Relaxed structures: Y4CoPd

Films of Y4CoPd with (001) faces were cut to different thicknesses. Each has the bulk's composition, and bare surfaces. Indices refer to the conventional cell of the ordered crystal (C2/c). The in-plane lattice was held at the bulk's, and all atoms relaxed.

Y4CoPd (C2/c), relaxed in PBEsol:
{"group": "C2/c", "cell": {"a": 8.652, "b": 13.097, "c": 6.076, "beta": 122.96}, "sites": [["Co", "4e", 0, 0.0022, 0.25], ["Pd", "4e", 0, 0.3647, 0.25], ["Y", "8f", 0.1246, 0.1791, 0.5993], ["Y", "8f", 0.2122, 0.4383, 0.7886]]}

Y4CoPd (C2/c), relaxed in r2SCAN+rVV10:
{"group": "C2/c", "cell": {"a": 8.747, "b": 13.211, "c": 6.164, "beta": 123.53}, "sites": [["Co", "4e", 0, 0.0018, 0.25], ["Pd", "4e", 0, 0.3648, 0.25], ["Y", "8f", 0.125, 0.1795, 0.6013], ["Y", "8f", 0.2125, 0.4382, 0.7895]]}

The (001) surface of Y4CoPd (C2/c), 5.1 Å film, relaxed in r2SCAN:
12
Lattice="7.9716 0.0073 0 -3.1209 7.3353 0 0 0 17.0861" pbc="T T F"
Y 2.248 3.739 6.543
Y 7.5 0.974 7.142
Y -1.782 5.381 7.188
Pd 2.425 0.957 7.423
Co 3.833 5.489 7.901
Y 1.47 6.419 8.331
Y 4.525 2.656 8.756
Co 2.163 3.586 9.185
Pd 6.691 0.783 9.663
Y 1.616 0.766 9.945
Y -0.195 3.686 9.898
Y 3.747 5.336 10.544

The (001) surface of Y4CoPd (C2/c), 5.1 Å film, relaxed in PBEsol:
12
Lattice="7.8485 -0.0002 0 -3.0795 7.2191 0 0 0 17.0861" pbc="T T F"
Y 2.14 3.724 6.565
Y 7.369 0.934 7.158
Y -1.698 5.311 7.191
Pd 2.378 0.95 7.401
Co 3.783 5.397 7.919
Y 1.436 6.312 8.424
Y 4.458 2.61 8.662
Co 2.111 3.526 9.167
Pd 6.595 0.754 9.685
Y 1.605 0.769 9.928
Y -0.257 3.612 9.895
Y 3.754 5.198 10.522

The (001) surface of Y4CoPd (C2/c), 5.1 Å film, relaxed in r2SCAN+rVV10:
12
Lattice="7.922 0.0079 0 -3.101 7.2899 0 0 0 17.0861" pbc="T T F"
Y 2.281 3.734 6.515
Y 7.465 0.999 7.142
Y -1.753 5.34 7.164
Pd 2.42 0.968 7.431
Co 3.831 5.467 7.925
Y 1.46 6.377 8.322
Y 4.498 2.643 8.764
Co 2.128 3.553 9.161
Pd 6.64 0.762 9.656
Y 1.594 0.731 9.945
Y -0.211 3.671 9.922
Y 3.678 5.286 10.572

The (001) surface of Y4CoPd (C2/c), 7.6 Å film, relaxed in r2SCAN:
18
Lattice="7.9716 0.0073 0 -3.1209 7.3353 0 0 0 19.6352" pbc="T T F"
Y 6.53 0.402 7.022
Y -1.664 5.636 6.961
Y 1.757 4.507 7.077
Pd 3.662 0.079 7.195
Co 3.962 5.479 8.007
Y 4.445 2.86 8.151
Y 1.541 1.155 9.047
Y 1.429 6.597 9.719
Pd 6.621 1.137 9.818
Co 2.487 3.868 9.818
Y -0.439 3.77 9.916
Y 4.611 5.802 10.588
Y 4.182 2.462 11.485
Co 1.583 1.879 11.628
Pd -1.538 4.266 12.44
Y 7.262 1.509 12.613
Y 1.613 4.289 12.558
Y -0.768 6.992 12.674

The (001) surface of Y4CoPd (C2/c), 7.6 Å film, relaxed in PBEsol:
18
Lattice="7.8485 -0.0002 0 -3.0795 7.2191 0 0 0 19.6352" pbc="T T F"
Y 6.437 0.404 7.03
Y -1.644 5.516 7.024
Y 1.712 4.418 7.097
Pd 3.604 0.084 7.18
Co 3.867 5.395 8.08
Y 4.384 2.79 8.182
Y 1.511 1.12 9.028
Y 1.391 6.489 9.696
Pd 6.54 1.097 9.818
Co 2.437 3.808 9.818
Y -0.44 3.718 9.939
Y 4.546 5.714 10.607
Y 4.137 2.416 11.453
Co 1.538 1.87 11.556
Pd -1.529 4.195 12.455
Y 1.591 4.235 12.539
Y 7.138 1.464 12.605
Y -0.735 6.891 12.611

The (001) surface of Y4CoPd (C2/c), 7.6 Å film, relaxed in r2SCAN+rVV10:
18
Lattice="7.922 0.0079 0 -3.101 7.2899 0 0 0 19.6352" pbc="T T F"
Y -1.664 5.584 6.927
Y 6.491 0.441 7.009
Y 1.755 4.492 7.072
Pd 3.639 0.066 7.202
Co 3.949 5.486 8.04
Y 4.418 2.852 8.166
Y 1.53 1.122 9.017
Y 1.433 6.554 9.731
Pd 6.591 1.123 9.818
Co 2.47 3.845 9.818
Y -0.429 3.736 9.904
Y 4.606 5.778 10.618
Y 4.148 2.443 11.469
Co 1.541 1.841 11.595
Pd -1.517 4.245 12.433
Y 7.179 1.483 12.627
Y 1.595 4.25 12.563
Y -0.751 6.966 12.708

The (001) surface of Y4CoPd (C2/c), 10.2 Å film, relaxed in r2SCAN:
24
Lattice="7.9716 0.0073 0 -3.1209 7.3353 0 0 0 22.1843" pbc="T T F"
Y -1.782 5.131 6.669
Y 1.846 3.274 6.783
Y 7.388 0.61 7.39
Co 3.705 5.03 7.533
Pd 2.168 0.482 7.583
Y 4.526 2.527 8.42
Y 1.355 6.135 8.395
Co 2.523 3.721 9.735
Y 4.721 5.671 9.773
Pd 5.918 0.744 10.037
Y -0.247 3.282 10.071
Y 2.275 0.916 10.385
Y 1.867 5.354 11.8
Y 4.39 2.988 12.113
Pd -1.776 5.526 12.147
Y 7.392 0.606 12.411
Co 1.62 2.549 12.449
Y 2.787 0.135 13.789
Y -0.384 3.743 13.764
Pd 1.974 5.788 14.601
Co 0.437 1.24 14.651
Y 4.725 5.668 14.794
Y 2.297 2.996 15.401
Y 5.924 1.14 15.515

The (001) surface of Y4CoPd (C2/c), 10.2 Å film, relaxed in PBEsol:
24
Lattice="7.8485 -0.0002 0 -3.0795 7.2191 0 0 0 22.1843" pbc="T T F"
Y -1.882 4.985 6.636
Y 1.633 3.055 7.054
Y 6.93 0.44 7.207
Co 3.499 4.935 7.563
Pd 1.787 0.282 7.757
Y 4.484 2.513 8.484
Y 1.141 6.009 8.483
Co 2.445 3.664 9.724
Y 4.673 5.721 9.683
Y -0.318 3.111 10.101
Pd 5.572 0.707 10.239
Y 2.306 0.957 10.449
Y 1.767 5.207 11.735
Pd -1.5 5.457 11.945
Y 4.39 3.054 12.083
Y 7.248 0.443 12.501
Co 1.627 2.501 12.461
Y 2.932 0.155 13.701
Y -0.411 3.652 13.7
Pd 2.285 5.882 14.427
Co 0.574 1.23 14.621
Y 4.991 5.725 14.977
Y 2.439 3.11 15.131
Y 5.955 1.179 15.548

The (001) surface of Y4CoPd (C2/c), 10.2 Å film, relaxed in r2SCAN+rVV10:
24
Lattice="7.922 0.0079 0 -3.101 7.2899 0 0 0 22.1843" pbc="T T F"
Y -1.839 5.074 6.644
Y 1.797 3.225 6.765
Y 7.256 0.596 7.367
Pd 2.063 0.457 7.632
Co 3.604 4.973 7.577
Y 4.471 2.503 8.439
Y 1.263 6.084 8.386
Co 2.521 3.707 9.76
Y 4.717 5.667 9.757
Pd 5.81 0.714 10.073
Y -0.254 3.221 10.065
Y 2.284 0.9 10.429
Y 1.833 5.332 11.755
Y 4.37 3.011 12.119
Pd -1.693 5.518 12.111
Y 7.322 0.573 12.427
Co 1.595 2.525 12.424
Y -0.354 3.729 13.745
Y 2.854 0.148 13.798
Co 0.513 1.259 14.607
Pd 2.054 5.775 14.553
Y 4.783 5.644 14.817
Y 2.319 3.007 15.419
Y 5.956 1.157 15.54
